Relaxed structures: ScVSi2

Superlattices of ScVSi2 and ScNbSi2 were built with (001) interfaces. Each has n planes of V and then n of Nb, and n was varied. Indices refer to the conventional cell of the ordered crystal (Pmn21). Each stands free: its atoms and lattice relaxed, so the two kinds of layer share one in-plane lattice. The two pure crystals are given unstrained, in the same structure.

Sc2NbVSi4 (Pm), 2 + 2 superlattice, relaxed in PBE (VASP):
{"group": "Pm", "cell": {"a": 6.867, "b": 3.656, "c": 10.229, "beta": 90.06}, "sites": [["Nb", "1a", 0.5699, 0, 0.5617], ["Nb", "1b", 0.4328, 0.5, 0.812], ["Sc", "1a", 0.0714, 0, 0.1859], ["Sc", "1a", 0.0799, 0, 0.6876], ["Sc", "1b", 0.9202, 0.5, 0.4341], ["Sc", "1b", 0.9282, 0.5, 0.939], ["Si", "1a", 0.2247, 0, 0.9347], ["Si", "1a", 0.2254, 0, 0.4237], ["Si", "1a", 0.6848, 0, 0.3175], ["Si", "1a", 0.6997, 0, 0.8273], ["Si", "1b", 0.3009, 0.5, 0.5678], ["Si", "1b", 0.3145, 0.5, 0.078], ["Si", "1b", 0.7652, 0.5, 0.1759], ["Si", "1b", 0.7846, 0.5, 0.6815], ["V", "1a", 0.5655, 0, 0.0612], ["V", "1b", 0.4322, 0.5, 0.3122]]}
